Relaxed structures: WSSe

Biaxial strain was applied to a sheet of WSSe in its plane. Positive strain is tensile. Only the atoms relaxed in the strained cells.

A sheet of WSSe, relaxed in WC (GPAW):
3
Lattice="3.2153 0 0 -1.6076 2.7845 0 0 0 16.2624" pbc="T T F"
Se 1.608 0.928 6.511
W 0 1.856 8.22
S 1.608 0.928 9.754

A sheet of WSSe, -2.4% biaxial strain in its plane, relaxed in PBEsol (VASP):
3
Lattice="3.1312 0 0 -1.5656 2.7117 0 0 0 16.2624" pbc="T T F"
Se 1.566 0.904 6.481
W 0 1.808 8.221
S 1.566 0.904 9.784

A sheet of WSSe, -2.4% biaxial strain in its plane, relaxed in WC (GPAW):
3
Lattice="3.1381 0 0 -1.5691 2.7177 0 0 0 16.2624" pbc="T T F"
Se 1.569 0.906 6.481
W 0 1.812 8.22
S 1.569 0.906 9.784

A sheet of WSSe, -2.4% biaxial strain in its plane, relaxed in r2SCAN (VASP):
3
Lattice="3.1702 0 0 -1.5851 2.7455 0 0 0 16.2624" pbc="T T F"
Se 1.585 0.915 6.493
W 0 1.83 8.219
S 1.585 0.915 9.773

A sheet of WSSe, -2.4% biaxial strain in its plane, relaxed in PBE (CP2K):
3
Lattice="3.1734 0 0 -1.5867 2.7482 0 0 0 16.2624" pbc="T T F"
Se 1.587 0.916 6.477
W 0 1.832 8.224
S 1.587 0.916 9.784

A sheet of WSSe, -1.2% biaxial strain in its plane, relaxed in PBEsol (VASP):
3
Lattice="3.1697 0 0 -1.5849 2.745 0 0 0 16.2624" pbc="T T F"
Se 1.585 0.915 6.496
W 0 1.83 8.22
S 1.585 0.915 9.769

A sheet of WSSe, -1.2% biaxial strain in its plane, relaxed in WC (GPAW):
3
Lattice="3.1767 0 0 -1.5883 2.7511 0 0 0 16.2624" pbc="T T F"
Se 1.588 0.917 6.496
W 0 1.834 8.22
S 1.588 0.917 9.769

A sheet of WSSe, -1.2% biaxial strain in its plane, relaxed in r2SCAN (VASP):
3
Lattice="3.2092 0 0 -1.6046 2.7792 0 0 0 16.2624" pbc="T T F"
Se 1.605 0.926 6.508
W 0 1.853 8.219
S 1.605 0.926 9.758

A sheet of WSSe, -1.2% biaxial strain in its plane, relaxed in PBE (CP2K):
3
Lattice="3.2124 0 0 -1.6062 2.782 0 0 0 16.2624" pbc="T T F"
Se 1.606 0.927 6.492
W 0 1.855 8.223
S 1.606 0.927 9.77

A sheet of WSSe, +1.2% biaxial strain in its plane, relaxed in PBEsol (VASP):
3
Lattice="3.2467 0 0 -1.6234 2.8117 0 0 0 16.2624" pbc="T T F"
Se 1.623 0.937 6.525
W 0 1.874 8.22
S 1.623 0.937 9.74

A sheet of WSSe, +1.2% biaxial strain in its plane, relaxed in WC (GPAW):
3
Lattice="3.2539 0 0 -1.6269 2.8179 0 0 0 16.2624" pbc="T T F"
Se 1.627 0.939 6.526
W 0 1.879 8.22
S 1.627 0.939 9.74

A sheet of WSSe, +1.2% biaxial strain in its plane, relaxed in r2SCAN (VASP):
3
Lattice="3.2871 0 0 -1.6436 2.8468 0 0 0 16.2624" pbc="T T F"
Se 1.644 0.949 6.535
W 0 1.898 8.218
S 1.644 0.949 9.731

A sheet of WSSe, +1.2% biaxial strain in its plane, relaxed in PBE (CP2K):
3
Lattice="3.2905 0 0 -1.6452 2.8496 0 0 0 16.2624" pbc="T T F"
Se 1.645 0.95 6.519
W 0 1.9 8.223
S 1.645 0.95 9.743

A sheet of WSSe, +2.4% biaxial strain in its plane, relaxed in PBEsol (VASP):
3
Lattice="3.2852 0 0 -1.6426 2.8451 0 0 0 16.2624" pbc="T T F"
Se 1.643 0.948 6.539
W 0 1.897 8.22
S 1.643 0.948 9.726

A sheet of WSSe, +2.4% biaxial strain in its plane, relaxed in WC (GPAW):
3
Lattice="3.2924 0 0 -1.6462 2.8513 0 0 0 16.2624" pbc="T T F"
Se 1.646 0.95 6.539
W 0 1.901 8.22
S 1.646 0.95 9.726

A sheet of WSSe, +2.4% biaxial strain in its plane, relaxed in r2SCAN (VASP):
3
Lattice="3.3261 0 0 -1.6631 2.8805 0 0 0 16.2624" pbc="T T F"
Se 1.663 0.96 6.548
W 0 1.92 8.218
S 1.663 0.96 9.718

A sheet of WSSe, +2.4% biaxial strain in its plane, relaxed in PBE (CP2K):
3
Lattice="3.3295 0 0 -1.6647 2.8834 0 0 0 16.2624" pbc="T T F"
Se 1.665 0.961 6.532
W 0 1.922 8.223
S 1.665 0.961 9.73
